Computed properties of Ti2NbVO8 (C222)

This crystal was built from TiVO4 (I-4m2; itself made from TiO2 by substitution) by replacing 50% of the V by Nb in an ordered pattern.

The geometry is from PBE (VASP, 520 eV cutoff) under symmetry constraints. Single-point runs followed with MS2 (VASP). Values from the machine-learned potential PET-OMat-S follow a separate relaxation.

Computing times, on virtual CPUs of a shared server
Method | k-points | One run
PBE (VASP) | 7×6×7 | 3.8 min on 6 CPUs
MS2 (VASP) | 7×6×7 | 4.8 min on 16 CPUs
PET-OMat-S | n/a | under 1 s on 1 CPU
One run is the wall time to compute the 12-atom cell from scratch, at fixed geometry with those k-points, plus any analysis of its bands, orbitals and charges, which differs between methods.

The density of states is a broadened average over interpolated bands, and can be 20% or more from the value at the Fermi level itself. The spins were started parallel, and another order may lie lower.

The crystal is orthorhombic (C222). Its primitive cell in extended XYZ format, in Å:
12
Lattice="3.8513 3.8513 0 3.8509 -3.8509 0 -1.9256 -1.9256 -4.8664" pbc="T T T"
O 1.923 -0.006 -0.428
O 5.779 0.007 -0.428
O 1.926 1.926 -2.836
O 1.925 -1.925 -2.852
O 1.932 0.002 -4.439
O 1.919 -3.853 -4.439
O 3.851 0 -2.014
O 0 0 -2.03
Ti 1.961 -0.036 -2.433
Ti 1.89 -3.815 -2.433
Nb 0 0 0
V 3.851 0 0

Property | Method and value
Band gap (eV) | PBE gives 0.00, MS2 gives 0.27
Formation energy (eV/atom) | PBE gives −2.784
Spin moment per atom (μB) | PBE gives 0.16, MS2 gives 0.17
Volume per atom (Å³) | PBE gives 12.03, PET-OMat-S gives 12.37
Bulk modulus (GPa) | PET-OMat-S gives 170
Density of states within 0.4 eV of E_F (states/eV per atom) | PBE gives 0.38

It has no band gap in PBE, and the states at the Fermi level are mainly V d.

At 0 K, PET-OMat-S finds no imaginary vibration in a supercell of 48 atoms. Its PBE energy of mixing from TiVO4 and TiNbO4 in the I-4m2 structure is −42 meV/atom.